Relaxed structures: BaSi2

In BaSi2, every Si atom was replaced by Ge, Sn or Pb. Each began in the structure of BaSi2, and the atoms and the lattice relaxed within its symmetry.

BaSi2 (P6/mmm), relaxed in rVV10+SOC (our DFT code):
{"group": "P6/mmm", "cell": {"a": 4.211, "c": 5.055}, "sites": [["Ba", "1a", 0, 0, 0], ["Si", "2d", "1/3", "2/3", 0.5]]}

BaSi2 (P6/mmm), relaxed in OFR2 (VASP):
{"group": "P6/mmm", "cell": {"a": 4.116, "c": 5.013}, "sites": [["Ba", "1a", 0, 0, 0], ["Si", "2d", "1/3", "2/3", 0.5]]}

BaSi2 (P6/mmm), relaxed in rev-vdW-DF2 (CP2K):
{"group": "P6/mmm", "cell": {"a": 4.182, "c": 4.996}, "sites": [["Ba", "1a", 0, 0, 0], ["Si", "2d", "1/3", "2/3", 0.5]]}

BaGe2 (P6/mmm), relaxed in r2SCAN (our DFT code):
{"group": "P6/mmm", "cell": {"a": 4.487, "c": 4.879}, "sites": [["Ba", "1a", 0, 0, 0], ["Ge", "2d", "1/3", "2/3", 0.5]]}

BaGe2 (P6/mmm), relaxed in rVV10+SOC (our DFT code):
{"group": "P6/mmm", "cell": {"a": 4.598, "c": 4.828}, "sites": [["Ba", "1a", 0, 0, 0], ["Ge", "2d", "1/3", "2/3", 0.5]]}

BaGe2 (P6/mmm), relaxed in OFR2 (VASP):
{"group": "P6/mmm", "cell": {"a": 4.451, "c": 4.793}, "sites": [["Ba", "1a", 0, 0, 0], ["Ge", "2d", "1/3", "2/3", 0.5]]}

BaGe2 (P6/mmm), relaxed in rev-vdW-DF2 (CP2K):
{"group": "P6/mmm", "cell": {"a": 4.577, "c": 4.799}, "sites": [["Ba", "1a", 0, 0, 0], ["Ge", "2d", "1/3", "2/3", 0.5]]}

BaSn2 (P6/mmm), unstable to distortion according to a learned potential, relaxed in r2SCAN (our DFT code):
{"group": "P6/mmm", "cell": {"a": 5.047, "c": 4.907}, "sites": [["Ba", "1a", 0, 0, 0], ["Sn", "2d", "1/3", "2/3", 0.5]]}

BaSn2 (P6/mmm), unstable to distortion according to a learned potential, relaxed in PBEsol (GPAW):
{"group": "P6/mmm", "cell": {"a": 5.002, "c": 4.736}, "sites": [["Ba", "1a", 0, 0, 0], ["Sn", "2d", "1/3", "2/3", 0.5]]}

BaSn2 (P6/mmm), unstable to distortion according to a learned potential, relaxed in rVV10+SOC (our DFT code):
{"group": "P6/mmm", "cell": {"a": 5.142, "c": 4.824}, "sites": [["Ba", "1a", 0, 0, 0], ["Sn", "2d", "1/3", "2/3", 0.5]]}

BaSn2 (P6/mmm), unstable to distortion according to a learned potential, relaxed in OFR2 (VASP):
{"group": "P6/mmm", "cell": {"a": 4.996, "c": 4.775}, "sites": [["Ba", "1a", 0, 0, 0], ["Sn", "2d", "1/3", "2/3", 0.5]]}

BaSn2 (P6/mmm), unstable to distortion according to a learned potential, relaxed in rev-vdW-DF2 (CP2K):
{"group": "P6/mmm", "cell": {"a": 5.141, "c": 4.83}, "sites": [["Ba", "1a", 0, 0, 0], ["Sn", "2d", "1/3", "2/3", 0.5]]}

BaPb2 (P6/mmm), relaxed in r2SCAN (our DFT code):
{"group": "P6/mmm", "cell": {"a": 5.295, "c": 4.885}, "sites": [["Ba", "1a", 0, 0, 0], ["Pb", "2d", "1/3", "2/3", 0.5]]}

BaPb2 (P6/mmm), relaxed in PBEsol (GPAW):
{"group": "P6/mmm", "cell": {"a": 5.245, "c": 4.738}, "sites": [["Ba", "1a", 0, 0, 0], ["Pb", "2d", "1/3", "2/3", 0.5]]}

BaPb2 (P6/mmm), relaxed in OFR2 (VASP):
{"group": "P6/mmm", "cell": {"a": 5.242, "c": 4.762}, "sites": [["Ba", "1a", 0, 0, 0], ["Pb", "2d", "1/3", "2/3", 0.5]]}

BaPb2 (P6/mmm), relaxed in rev-vdW-DF2 (CP2K):
{"group": "P6/mmm", "cell": {"a": 5.399, "c": 4.797}, "sites": [["Ba", "1a", 0, 0, 0], ["Pb", "2d", "1/3", "2/3", 0.5]]}

BaGe2 (P6/mmm), held on the lattice of BaSi2, relaxed in r2SCAN (our DFT code):
{"group": "P6/mmm", "cell": {"a": 4.118, "c": 5.116}, "sites": [["Ba", "1a", 0, 0, 0], ["Ge", "2d", "1/3", "2/3", 0.5]]}

BaGe2 (P6/mmm), held on the lattice of BaSi2, relaxed in PBEsol (GPAW):
{"group": "P6/mmm", "cell": {"a": 4.105, "c": 5.003}, "sites": [["Ba", "1a", 0, 0, 0], ["Ge", "2d", "1/3", "2/3", 0.5]]}

BaGe2 (P6/mmm), held on the lattice of BaSi2, relaxed in rVV10+SOC (our DFT code):
{"group": "P6/mmm", "cell": {"a": 4.211, "c": 5.055}, "sites": [["Ba", "1a", 0, 0, 0], ["Ge", "2d", "1/3", "2/3", 0.5]]}

BaGe2 (P6/mmm), held on the lattice of BaSi2, relaxed in OFR2 (VASP):
{"group": "P6/mmm", "cell": {"a": 4.116, "c": 5.013}, "sites": [["Ba", "1a", 0, 0, 0], ["Ge", "2d", "1/3", "2/3", 0.5]]}

BaGe2 (P6/mmm), held on the lattice of BaSi2, relaxed in rev-vdW-DF2 (CP2K):
{"group": "P6/mmm", "cell": {"a": 4.182, "c": 4.996}, "sites": [["Ba", "1a", 0, 0, 0], ["Ge", "2d", "1/3", "2/3", 0.5]]}
